Relaxed structures: CoAgGe2

In CoAgGe2, every Ge atom was replaced by Si or Sn. Each began in the structure of CoAgGe2, and the atoms and the lattice relaxed within its symmetry.

CoAgSi2 (Pmn21), unstable to distortion according to a learned potential, relaxed in PBEsol:
{"group": "Pmn2_1", "cell": {"a": 3.186, "b": 5.667, "c": 6.08}, "sites": [["Ag", "2a", 0, 0.2808, 0.6808], ["Co", "2a", 0, 0.7571, 0.8056], ["Si", "2a", 0, 0.3915, 0.078], ["Si", "2a", 0, 0.9498, 0.4356]]}

CoAgSn2 (Pmn21), relaxed in PBEsol:
{"group": "Pmn2_1", "cell": {"a": 3.876, "b": 6.241, "c": 6.087}, "sites": [["Ag", "2a", 0, 0.2851, 0.669], ["Co", "2a", 0, 0.7487, 0.8224], ["Sn", "2a", 0, 0.412, 0.1068], ["Sn", "2a", 0, 0.9517, 0.4018]]}

CoAgSn2 (Pmn21), held on the lattice of CoAgGe2, relaxed in PBEsol:
{"group": "Pmn2_1", "cell": {"a": 3.377, "b": 5.8, "c": 6.196}, "sites": [["Ag", "2a", 0, 0.2798, 0.6754], ["Co", "2a", 0, 0.7445, 0.8289], ["Sn", "2a", 0, 0.4022, 0.0851], ["Sn", "2a", 0, 0.957, 0.4106]]}
